Trigonal Ca2SrP2O8 from first principles

This crystal was built from Ba2SrP2O8 (R-3m) by replacing Ba by Ca.

Method
The geometry is from PBEsol (VASP, 520 eV cutoff) under symmetry constraints. Single-point runs followed with the hybrid HSE06 (VASP).

Computing times, on virtual CPUs of a shared Intel Xeon server
Method | k-points | One run
PBEsol (VASP) | 5×5×5 | 2.5 min on 1 CPU
revTPSS (VASP) | 5×5×5 | 8.6 min on 1 CPU
HSE06 (VASP) | 3×3×3 | 9.3 min on 4 CPUs
One run is the wall time to compute the 13-atom cell from scratch, at fixed geometry with those k-points, plus any analysis of its bands, orbitals and charges, which differs between methods.

The formation energy's elemental references include orthorhombic P.

Structure
The crystal is trigonal (R-3m). Its primitive cell in extended XYZ format, in Å:
13
Lattice="-5.2705 0 0 2.6353 -4.5644 0 -2.6353 1.5215 6.3211" pbc="T T T"
O -1.372 -0.792 1.946
O -3.899 -0.792 1.946
O -2.635 -2.981 1.946
O -3.899 -2.251 4.375
O -1.372 -2.251 4.375
O -2.635 -0.062 4.375
O -5.271 0 6.193
O 0 -3.043 0.128
P -2.635 -1.521 1.416
P -2.635 -1.521 4.905
Sr 0 0 0
Ca -5.271 0 3.886
Ca 0 -3.043 2.435

Sr has 6 O at 2.51 Å; P has 4 O at 1.54 to 1.55 Å.

Properties
Property | PBEsol | HSE06
Band gap (eV) | 5.44 | 7.49
Formation energy (eV/atom) | −2.983 | n/a
Volume per atom (Å³) | 11.70 | n/a
Harmonic-mean electron mass (m_e) | 1.362 | n/a

In PBEsol the gap is direct; the valence edge is mainly O p; the conduction edge is mainly Ca d.